Relaxed structures: Cd2Zn3Te5

One point defect at a time was put into Cd2Zn3Te5: Te vacancy (site 4 of 5); Te vacancy (site 5 of 5); H interstitial. The perfect cell has 30 atoms. Its lattice was held, and the atoms relaxed.

Cd2Zn3Te5 (Cm), relaxed in HSE06:
{"group": "Cm", "cell": {"a": 14.812, "b": 4.448, "c": 10.933, "beta": 119.37}, "sites": [["Cd", "2a", 0.0957, 0.5, 0.8898], ["Cd", "2a", 0.2018, 0, 0.3081], ["Te", "2a", 0.0997, 0.5, 0.6335], ["Te", "2a", 0.2055, 0, 0.0524], ["Te", "2a", 0.313, 0.5, 0.4706], ["Te", "2a", 0.3918, 0, 0.8508], ["Te", "2a", 0.492, 0.5, 0.2446], ["Zn", "2a", 0.0014, 0, 0.4949], ["Zn", "2a", 0.3, 0.5, 0.7054], ["Zn", "2a", 0.399, 0, 0.0998]]}

A neutral Te vacancy (site 4 of 5) in Cd2Zn3Te5 (Cm), 30-atom cell, relaxed in HSE06:
29
Lattice="-7.4062 6.6725 -0.0096 7.4062 6.6725 0.0096 5.374 0 -9.5213" pbc="T T T"
Cd 3.258 2.337 -8.558
Cd 3.258 6.56 -8.558
Cd 3.363 11.121 -8.411
Te 6.078 2.236 -8.057
Te 6.078 6.661 -8.057
Te 6.206 11.121 -8.136
Zn -0.706 6.683 -6.672
Zn 6.7 8.887 -6.662
Zn 6.665 4.448 -6.618
Te 1.903 2.209 -6.076
Te 1.903 6.688 -6.076
Te 1.869 11.121 -6.006
Zn -4.706 6.687 -4.76
Zn 2.7 8.882 -4.751
Zn 2.136 4.448 -4.503
Te 5.025 4.448 -4.465
Te -2.068 6.535 -4.42
Te 5.338 9.034 -4.411
Cd -0.22 4.448 -3.181
Cd 5.965 6.682 -3.04
Cd -1.441 8.888 -3.05
Te 1.37 8.946 -2.391
Te 1.37 13.295 -2.391
Zn 2.162 11.121 -0.987
Te -2.581 4.448 -0.798
Zn 2.118 1.733 -0.653
Zn 2.117 7.163 -0.653
Te 4.642 6.652 -0.506
Te -2.764 8.918 -0.516

A neutral Te vacancy (site 4 of 5) in Cd2Zn3Te5 (Cm), 30-atom cell, relaxed in PBEsol:
29
Lattice="-7.314 6.5934 -0.007 7.314 6.5934 0.007 5.3103 0 -9.401" pbc="T T T"
Cd 3.201 2.318 -8.458
Cd 3.201 6.473 -8.458
Cd 3.335 10.989 -8.291
Te 6.154 10.989 -8.038
Te 5.99 2.206 -7.947
Te 5.99 6.585 -7.947
Zn -0.7 6.602 -6.583
Zn 6.614 8.783 -6.576
Zn 6.574 4.396 -6.545
Te 1.878 2.19 -5.986
Te 1.878 6.601 -5.986
Te 1.836 10.989 -5.918
Zn -4.641 6.608 -4.694
Zn 2.673 8.776 -4.687
Zn 2.144 4.396 -4.444
Te 4.945 4.396 -4.418
Te -2.035 6.413 -4.349
Te 5.279 8.971 -4.342
Cd -0.146 4.396 -3.089
Cd 5.886 6.616 -3.015
Cd -1.428 8.769 -3.022
Te 1.349 8.842 -2.368
Te 1.349 13.136 -2.368
Zn 2.139 10.989 -0.986
Te -2.531 4.396 -0.839
Zn 2.077 1.727 -0.651
Zn 2.077 7.064 -0.651
Te 4.581 6.566 -0.504
Te -2.733 8.818 -0.511

A neutral Te vacancy (site 4 of 5) in Cd2Zn3Te5 (Cm), 30-atom cell, relaxed in r2SCAN:
29
Lattice="-7.3812 6.6507 -0.0077 7.3812 6.6507 0.0077 5.3582 0 -9.4839" pbc="T T T"
Cd 3.236 2.33 -8.521
Cd 3.236 6.538 -8.521
Cd 3.362 11.084 -8.36
Te 6.207 11.084 -8.109
Te 6.059 2.228 -8.029
Te 6.059 6.64 -8.029
Zn 6.638 4.434 -6.601
Zn -0.704 6.662 -6.648
Zn 6.677 8.856 -6.64
Te 1.889 2.201 -6.037
Te 1.889 6.666 -6.037
Te 1.85 11.084 -5.967
Zn -4.689 6.664 -4.734
Zn 2.692 8.854 -4.726
Zn 2.139 4.434 -4.481
Te 4.999 4.434 -4.462
Te -2.062 6.496 -4.411
Te 5.319 9.023 -4.403
Cd -0.173 4.434 -3.142
Cd 5.945 6.667 -3.042
Cd -1.436 8.851 -3.05
Te 1.37 8.914 -2.379
Te 1.37 13.255 -2.379
Zn 2.16 11.084 -0.99
Te -2.569 4.434 -0.812
Zn 2.109 1.73 -0.65
Zn 2.109 7.138 -0.65
Te 4.618 6.622 -0.51
Te -2.763 8.897 -0.518

A neutral Te vacancy (site 5 of 5) in Cd2Zn3Te5 (Cm), 30-atom cell, relaxed in HSE06:
29
Lattice="-7.4062 6.6725 -0.0096 7.4062 6.6725 0.0096 5.374 0 -9.5213" pbc="T T T"
Cd 3.373 1.538 -8.861
Cd 3.373 11.807 -8.861
Cd 3.345 6.672 -8.524
Te 6.127 2.215 -8.064
Te 6.19 6.672 -8.098
Te 6.127 11.13 -8.064
Zn -0.644 6.672 -6.705
Zn 6.784 4.436 -6.638
Zn 6.784 8.909 -6.638
Te 2.015 2.169 -6.199
Te 2.015 11.176 -6.199
Te 1.951 6.672 -6.055
Zn 2.719 4.409 -4.812
Zn 2.719 8.936 -4.812
Zn 9.978 6.672 -4.711
Te -2.131 6.672 -4.448
Te 5.347 4.586 -4.333
Te 5.347 8.759 -4.333
Cd -1.395 4.425 -2.92
Cd -1.395 8.92 -2.92
Te 1.448 4.39 -2.392
Te 1.448 8.955 -2.392
Cd 5.99 6.672 -2.336
Te -5.937 6.672 -2.249
Zn 1.495 6.672 -1.114
Zn 2.118 2.229 -0.842
Zn 2.118 11.116 -0.842
Te -2.684 4.237 -0.41
Te -2.684 9.108 -0.41

A neutral Te vacancy (site 5 of 5) in Cd2Zn3Te5 (Cm), 30-atom cell, relaxed in PBEsol:
29
Lattice="-7.314 6.5934 -0.007 7.314 6.5934 0.007 5.3103 0 -9.401" pbc="T T T"
Cd 3.325 1.513 -8.766
Cd 3.325 11.674 -8.766
Cd 3.317 6.593 -8.415
Te 6.045 2.192 -7.966
Te 6.135 6.593 -8.001
Te 6.045 10.994 -7.966
Zn -0.639 6.593 -6.627
Zn 6.695 4.389 -6.548
Zn 6.695 8.798 -6.548
Te 1.999 2.143 -6.139
Te 1.999 11.044 -6.139
Te 1.924 6.593 -5.973
Zn 2.711 4.354 -4.76
Zn 2.711 8.833 -4.76
Zn 9.839 6.593 -4.653
Te -2.117 6.593 -4.403
Te 5.298 4.572 -4.26
Te 5.298 8.615 -4.26
Cd -1.37 4.367 -2.898
Cd -1.37 8.819 -2.898
Te 1.445 4.326 -2.378
Te 1.445 8.861 -2.378
Te -5.887 6.593 -2.222
Cd 5.846 6.593 -2.133
Zn 1.498 6.593 -1.119
Zn 2.089 2.195 -0.843
Zn 2.089 10.991 -0.843
Te -2.649 4.182 -0.407
Te -2.649 9.005 -0.407

A neutral Te vacancy (site 5 of 5) in Cd2Zn3Te5 (Cm), 30-atom cell, relaxed in r2SCAN:
29
Lattice="-7.3812 6.6507 -0.0077 7.3812 6.6507 0.0077 5.3582 0 -9.4839" pbc="T T T"
Cd 3.354 1.521 -8.841
Cd 3.354 11.781 -8.841
Cd 3.344 6.651 -8.484
Te 6.193 6.651 -8.074
Te 6.109 2.21 -8.036
Te 6.109 11.092 -8.036
Zn -0.642 6.651 -6.686
Zn 6.762 4.423 -6.611
Zn 6.762 8.878 -6.611
Te 2.008 2.164 -6.173
Te 2.008 11.137 -6.173
Te 1.939 6.651 -6.022
Zn 2.724 4.395 -4.795
Zn 2.724 8.906 -4.795
Zn 9.934 6.651 -4.693
Te -2.134 6.651 -4.446
Te 5.336 4.59 -4.317
Te 5.336 8.711 -4.317
Cd -1.383 4.409 -2.921
Cd -1.383 8.892 -2.921
Te 1.46 4.374 -2.385
Te 1.46 8.928 -2.385
Te -5.928 6.651 -2.24
Cd 5.92 6.651 -2.22
Zn 1.495 6.651 -1.121
Zn 2.111 2.215 -0.843
Zn 2.111 11.087 -0.843
Te -2.677 4.222 -0.411
Te -2.677 9.079 -0.411

A neutral H interstitial in Cd2Zn3Te5 (Cm), 30-atom cell, spin-polarized, relaxed in HSE06:
31
Lattice="-7.4062 6.6725 -0.0096 7.4062 6.6725 0.0096 5.374 0 -9.5213" pbc="T T T"
Cd 3.372 2.24 -8.44
Cd 3.372 6.657 -8.44
Cd 3.377 11.121 -8.444
Te 6.184 2.218 -8.084
Te 6.184 6.679 -8.084
Te 6.183 11.121 -8.05
Zn 6.826 4.448 -6.756
Zn -0.666 6.681 -6.672
Zn 6.74 8.888 -6.662
Te 1.92 2.208 -6.011
Te 1.92 6.689 -6.011
Te 1.965 11.121 -5.985
Zn 2.543 4.448 -4.705
Zn -4.72 6.681 -4.682
Zn 2.686 8.888 -4.672
Te 5.223 4.448 -4.61
Te -2.068 6.737 -4.408
Te 5.338 8.832 -4.398
Cd -1.341 4.448 -2.926
Cd -1.301 9.033 -2.858
Cd 6.106 6.536 -2.848
Te 1.43 4.448 -2.295
Te -5.931 6.672 -2.307
Te 1.476 8.897 -2.298
H -1.011 11.121 -2.332
Zn 2.041 2.221 -0.928
Zn 2.041 6.676 -0.928
Zn 2.043 11.121 -0.904
Te -2.75 4.448 -0.475
Te 4.641 6.678 -0.437
Te -2.766 8.891 -0.447

A neutral H interstitial in Cd2Zn3Te5 (Cm), 30-atom cell, spin-polarized, relaxed in PBEsol:
31
Lattice="-7.314 6.5934 -0.007 7.314 6.5934 0.007 5.3103 0 -9.401" pbc="T T T"
Cd 3.335 2.217 -8.328
Cd 3.335 6.575 -8.328
Cd 3.326 10.989 -8.325
Te 6.117 2.188 -7.996
Te 6.117 6.603 -7.996
Te 6.106 10.989 -7.939
Zn 6.758 4.396 -6.699
Zn -0.67 6.607 -6.582
Zn 6.644 8.777 -6.575
Te 1.884 2.171 -5.934
Te 1.884 6.62 -5.934
Te 1.946 10.989 -5.887
Zn 2.488 4.396 -4.666
Te 5.123 4.396 -4.633
Zn -4.643 6.607 -4.616
Zn 2.671 8.778 -4.609
Te -2.028 6.698 -4.332
Te 5.286 8.686 -4.325
Cd -1.328 4.396 -2.914
Cd 6.038 6.353 -2.808
Cd -1.276 9.032 -2.815
Te 1.413 4.396 -2.275
Te -5.845 6.585 -2.275
Te 1.469 8.799 -2.268
H -0.965 10.989 -2.196
Zn 2.007 2.196 -0.932
Zn 2.007 6.595 -0.932
Zn 2.022 10.989 -0.882
Te -2.711 4.396 -0.476
Te 4.573 6.6 -0.436
Te -2.741 8.785 -0.443

A neutral H interstitial in Cd2Zn3Te5 (Cm), 30-atom cell, spin-polarized, relaxed in r2SCAN:
31
Lattice="-7.3812 6.6507 -0.0077 7.3812 6.6507 0.0077 5.3582 0 -9.4839" pbc="T T T"
Cd 3.366 2.235 -8.395
Cd 3.366 6.633 -8.395
Cd 3.362 11.084 -8.398
Te 6.177 2.209 -8.059
Te 6.177 6.658 -8.059
Te 6.17 11.084 -8.017
Zn 6.812 4.434 -6.744
Zn -0.668 6.661 -6.646
Zn 6.713 8.857 -6.638
Te 1.901 2.196 -5.977
Te 1.901 6.671 -5.977
Te 1.954 11.084 -5.941
Zn 2.518 4.434 -4.691
Zn -4.7 6.662 -4.655
Te 5.18 4.434 -4.642
Zn 2.681 8.856 -4.648
Te -2.062 6.731 -4.393
Te 5.319 8.787 -4.385
Cd -1.335 4.434 -2.929
Cd -1.292 9.049 -2.852
Cd 6.089 6.469 -2.844
Te 1.433 4.434 -2.285
Te -5.9 6.649 -2.291
Te 1.481 8.869 -2.283
H -0.993 11.084 -2.292
Zn 2.036 2.214 -0.929
Zn 2.036 6.653 -0.929
Zn 2.044 11.084 -0.896
Te -2.739 4.434 -0.475
Te 4.62 6.658 -0.438
Te -2.761 8.86 -0.446
